Crystal record: Ni4AlSi3 (Pmc21)

The starting structure is that of Ni4GaGe3 (Pmc21), with Ge replaced by Si, and Ga replaced by Al.

VASP relaxed the atoms and the lattice in PBE, with PBE PAW potentials (Al, Si, Ni_pv), a 520 eV cutoff, Gaussian smearing of 0.1 eV and 7×3×6 k-points along the computed cell's own vectors. The spins are collinear and spin–orbit coupling is left out, so no moment has an orbital part. An atom's moment is the part within a sphere round it, so the atoms' moments needn't add up to the cell's.

Computing times, on virtual CPUs of a shared server
Method | k-points | Work | Runs | Total CPU time
PBE (VASP) | 7×3×6 | 1 cell of 16 atoms, relaxed | 4 | 98 min
A total includes any relaxation, mostly from another method's geometry, and further runs for band edges, spin states, other properties or references, whose cells and meshes can differ.

The PBE formation energy is against the pure elements, each relaxed by the same method, and has no fitted corrections. In a test on known compounds, such values lay typically 0.05 eV per atom from measured enthalpies, and over 0.18 in one case of ten. It doesn't show whether the crystal is stable against other compounds.

The crystal is orthorhombic (Pmc21). Its 16-atom cell in fractional coordinates:
a, b, c = 3.707, 11.037, 4.863 Å; α, β, γ = 90°, 90°, 90°
Al 0.5 0.1905 0.6387
Al 0.5 0.8095 0.1387
Si 0 0.3108 0.3558
Si 0 0.6892 0.8558
Si 0.5 0.4285 0.8863
Si 0.5 0.5715 0.3863
Si 0 0.0715 0.1139
Si 0 0.9285 0.6139
Ni 0.5 0.2059 0.1448
Ni 0.5 0.7941 0.6448
Ni 0 0.3006 0.8627
Ni 0 0.6994 0.3627
Ni 0.5 0.0012 0.3786
Ni 0.5 0.9988 0.8786
Ni 0 0.4968 0.6192
Ni 0 0.5032 0.1192

Spin moments in μB, in the same order of atoms:
PBE: 0.00 0.00 0.00 0.00 0.00 0.00 0.00 0.00 0.00 0.00 0.00 0.00 0.00 0.00 0.00 0.00

Property | Method and value
Net spin moment of the 16-atom cell | PBE gives 0.00 μB
Formation energy | PBE gives −0.496 eV/atom
Volume | PBE gives 12.44 Å³ per atom

In PBE the state given has no atom with a moment of 0.1 μB or more, and no gap or one of under 0.1 eV. Its spins started with sizes of 1.5 μB on Ni. The crystal was first relaxed from a start with parallel spins, and two other patterns of signs were then tried at that geometry. Both ended with much the same moments as the first. An order that wasn't tried may lie lower. The relaxation kept the symmetry of the atoms and their starting spins. Any distortions of under 0.02 Å were then averaged out.